Relaxed structures: BeCdSSe

One point defect at a time was put into BeCdSSe: S vacancy; Cd vacancy. The perfect cell has 36 atoms. Its lattice was held, and the atoms relaxed.

BeCdSSe (P3m1), relaxed in r2SCAN:
{"group": "P3m1", "cell": {"a": 3.83, "c": 6.621}, "sites": [["Be", "1c", "2/3", "1/3", 0.0045], ["Cd", "1a", 0, 0, 0.4739], ["S", "1a", 0, 0, 0.0967], ["Se", "1c", "2/3", "1/3", 0.6728]]}

BeCdSSe (P3m1), relaxed in r2SCAN+D3(BJ)-ATM:
{"group": "P3m1", "cell": {"a": 3.808, "c": 6.605}, "sites": [["Be", "1c", "2/3", "1/3", 0.005], ["Cd", "1a", 0, 0, 0.473], ["S", "1a", 0, 0, 0.0965], ["Se", "1c", "2/3", "1/3", 0.6736]]}

A neutral S vacancy in BeCdSSe (P3m1), 36-atom cell, relaxed in r2SCAN:
{"group": "R3m", "cell": {"a": 11.489, "c": 19.863}, "sites": [["Be", "9b", 0.1949, 0.3897, 0.0004], ["Be", "9b", 0.2206, 0.1103, 0.0009], ["Be", "9b", 0.2208, 0.1104, 0.6648], ["Cd", "3a", 0, 0, 0.2338], ["Cd", "3a", 0, 0, 0.5042], ["Cd", "3a", 0, 0, 0.8404], ["Cd", "18c", 0.0109, 0.338, 0.8369], ["S", "3a", 0, 0, 0.6305], ["S", "3a", 0, 0, 0.9657], ["S", "18c", 0.009, 0.3378, 0.6318], ["Se", "9b", 0.1944, 0.0972, 0.1114], ["Se", "9b", 0.2218, 0.4436, 0.4403], ["Se", "9b", 0.222, 0.4439, 0.105]]}

A neutral S vacancy in BeCdSSe (P3m1), 36-atom cell, relaxed in PBEsol:
{"group": "R3m", "cell": {"a": 11.381, "c": 19.709}, "sites": [["Be", "9b", 0.1969, 0.3938, 0.9991], ["Be", "9b", 0.2206, 0.1103, 0.0009], ["Be", "9b", 0.2212, 0.1106, 0.6635], ["Cd", "3a", 0, 0, 0.2374], ["Cd", "3a", 0, 0, 0.5048], ["Cd", "3a", 0, 0, 0.8409], ["Cd", "18c", 0.011, 0.3375, 0.837], ["S", "3a", 0, 0, 0.6307], ["S", "3a", 0, 0, 0.9662], ["S", "18c", 0.0085, 0.3365, 0.6317], ["Se", "9b", 0.1901, 0.0951, 0.1125], ["Se", "9b", 0.2219, 0.4439, 0.44], ["Se", "9b", 0.222, 0.4439, 0.1048]]}

A neutral S vacancy in BeCdSSe (P3m1), 36-atom cell, relaxed in r2SCAN+D3(BJ)-ATM:
{"group": "R3m", "cell": {"a": 11.423, "c": 19.816}, "sites": [["Be", "9b", 0.1961, 0.3921, 0.9998], ["Be", "9b", 0.2207, 0.1104, 0.0011], ["Be", "9b", 0.2212, 0.1106, 0.6645], ["Cd", "3a", 0, 0, 0.2338], ["Cd", "3a", 0, 0, 0.505], ["Cd", "3a", 0, 0, 0.841], ["Cd", "18c", 0.0101, 0.3378, 0.8371], ["S", "3a", 0, 0, 0.6308], ["S", "3a", 0, 0, 0.966], ["S", "18c", 0.0085, 0.337, 0.6318], ["Se", "9b", 0.1941, 0.0971, 0.1116], ["Se", "9b", 0.2219, 0.111, 0.4378], ["Se", "9b", 0.222, 0.4439, 0.4401]]}

A neutral Cd vacancy in BeCdSSe (P3m1), 36-atom cell, relaxed in r2SCAN:
{"group": "R3m", "cell": {"a": 11.489, "c": 19.863}, "sites": [["Be", "9b", 0.2086, 0.1043, 0.3316], ["Be", "9b", 0.2212, 0.4425, 0.331], ["Be", "9b", 0.2222, 0.4444, 0.6653], ["Cd", "3a", 0, 0, 0.5115], ["Cd", "3a", 0, 0, 0.8387], ["Cd", "18c", 0.0151, 0.343, 0.8412], ["S", "3a", 0, 0, 0.2998], ["S", "3a", 0, 0, 0.6366], ["S", "3a", 0, 0, 0.9639], ["S", "18c", 0.0004, 0.3347, 0.9679], ["Se", "9b", 0.1863, 0.0931, 0.1093], ["Se", "9b", 0.2192, 0.4385, 0.4437], ["Se", "9b", 0.2221, 0.4442, 0.1108]]}

A neutral Cd vacancy in BeCdSSe (P3m1), 36-atom cell, relaxed in PBEsol:
{"group": "R3m", "cell": {"a": 11.381, "c": 19.709}, "sites": [["Be", "9b", 0.2101, 0.1051, 0.3311], ["Be", "9b", 0.2212, 0.4424, 0.3304], ["Be", "9b", 0.2217, 0.1109, 0.9982], ["Cd", "3a", 0, 0, 0.5118], ["Cd", "3a", 0, 0, 0.8383], ["Cd", "18c", 0.0167, 0.3433, 0.8415], ["S", "3a", 0, 0, 0.2997], ["S", "3a", 0, 0, 0.6369], ["S", "3a", 0, 0, 0.9638], ["S", "18c", 0.0002, 0.3324, 0.3016], ["Se", "9b", 0.1819, 0.091, 0.1095], ["Se", "9b", 0.2187, 0.4374, 0.4436], ["Se", "9b", 0.2218, 0.4436, 0.1111]]}

A neutral Cd vacancy in BeCdSSe (P3m1), 36-atom cell, relaxed in r2SCAN+D3(BJ)-ATM:
{"group": "R3m", "cell": {"a": 11.423, "c": 19.816}, "sites": [["Be", "9b", 0.209, 0.1045, 0.3313], ["Be", "9b", 0.2213, 0.4426, 0.331], ["Be", "9b", 0.2222, 0.1111, 0.9986], ["Cd", "3a", 0, 0, 0.5118], ["Cd", "3a", 0, 0, 0.8389], ["Cd", "18c", 0.0154, 0.3432, 0.8415], ["S", "3a", 0, 0, 0.299], ["S", "3a", 0, 0, 0.6367], ["S", "3a", 0, 0, 0.964], ["S", "18c", 0.0004, 0.3345, 0.968], ["Se", "9b", 0.1854, 0.0927, 0.1094], ["Se", "9b", 0.2191, 0.4383, 0.4435], ["Se", "9b", 0.2221, 0.4443, 0.1105]]}
